Relaxed structures: Ag2ZnCl4

In Ag2ZnCl4, every Cl atom was replaced by F, Br or I. Each began in the structure of Ag2ZnCl4, and the atoms and the lattice relaxed within its symmetry.

Ag2ZnBr4 (Aem2), held on the lattice of Ag2ZnCl4, relaxed in PBEsol (VASP):
{"group": "Aem2", "cell": {"a": 7.863, "b": 7.519, "c": 11.652}, "sites": [["Ag", "4b", 0.5, 0, 0.4606], ["Ag", "4c", 0.415, 0.25, 0.7825], ["Br", "4c", 0.0497, 0.25, 0.6024], ["Br", "4c", 0.4044, 0.25, 0.1027], ["Br", "8d", 0.2201, 0.0212, 0.3358], ["Zn", "4a", 0, 0, 0.479]]}
